Sn4Se3S2 (Cm)

This crystal was built from Sn4S5 (I4/m) by replacing 60% of the S by Se in an ordered pattern.

How was it computed?
We optimised the atoms and lattice with plane-wave r2SCAN in VASP, keeping the symmetry. We then ran the hybrid HSE06 (VASP) on the result. For comparison we relaxed it with PBEsol (GPAW).

Computing times, on virtual CPUs of a shared AMD EPYC server
Method | k-points | One run
r2SCAN (VASP) | 6×6×6 | not given
r2SCAN (GPAW) | 6×6×6 | 4.7 min on 8 CPUs
PBEsol (GPAW) | 6×6×6 | 2.9 min on 6 CPUs
MS-B86bl (VASP) | 6×6×6 | not given
revTPSS (VASP) | 6×6×6 | not given
HSE06 (VASP) | 6×6×6 | not given
One run is the wall time to compute the 9-atom cell from scratch, at fixed geometry with those k-points, plus any analysis of its bands, orbitals and charges, which differs between methods. HSE06 (VASP) takes its exact exchange from every second k-point along each axis.

The formation energy's elemental references include the S8 molecule. HSE06 tends to make a metal's bands too wide and its moments too large, so a GGA is often nearer to measurement. The density of states is a broadened average over interpolated bands, and can be 20% or more from the value at the Fermi level itself.

What does the calculation predict?
Formation energy (eV/atom): r2SCAN gives −0.378, PBEsol gives −0.396
Volume per atom (Å³): r2SCAN gives 26.48, PBEsol gives 25.56
Density of states within 0.4 eV of E_F (states/eV per atom): r2SCAN gives 0.39, HSE06 gives 0.34, PBEsol gives 0.42

It has no band gap in r2SCAN, and the states at the Fermi level are mainly Se p and Sn s. It has none in HSE06 either.

What is known of its stability?
At 0 K, the machine-learned potential MACE-MPA-0 finds no imaginary vibration in a supercell of 72 atoms. Its r2SCAN energy of mixing from Sn4S5 and Sn4Se5 in the I4/m structure is +4 meV/atom.

Where are the atoms?
data_Sn4Se3S2
_symmetry_space_group_name_H-M 'Cm'
_symmetry_Int_Tables_number 8
_cell_length_a 12.884
_cell_length_b 5.735
_cell_length_c 9.115
_cell_angle_alpha 90
_cell_angle_beta 134.96
_cell_angle_gamma 90
loop_
_atom_site_label
_atom_site_fract_x
_atom_site_fract_y
_atom_site_fract_z
Se1 0.0005 0 0.0013
Se2 0.5979 0 0.404
S1 0.3994 0 0.5821
Se3 0.1976 0 0.7975
S2 0.8181 0 0.2205
Sn1 0.2941 0 0.2075
Sn2 0.6987 0 0.7982
Sn3 0.0886 0 0.3838
Sn4 0.9052 0 0.605